Relaxed structures: AgF

In AgF, every Ag atom was replaced by Li, Na or K. Each began in the structure of AgF, and the atoms and the lattice relaxed within its symmetry.

AgF (Fm-3m), unstable to distortion according to a learned potential, relaxed in PBE (Quantum ESPRESSO):
{"group": "Fm-3m", "cell": {"a": 5.011}, "sites": [["Ag", "4a", 0, 0, 0], ["F", "4b", 0, 0, 0.5]]}

NaF (Fm-3m), held on the lattice of AgF, relaxed in PBE (Quantum ESPRESSO):
{"group": "Fm-3m", "cell": {"a": 5.011}, "sites": [["F", "4b", 0, 0, 0.5], ["Na", "4a", 0, 0, 0]]}
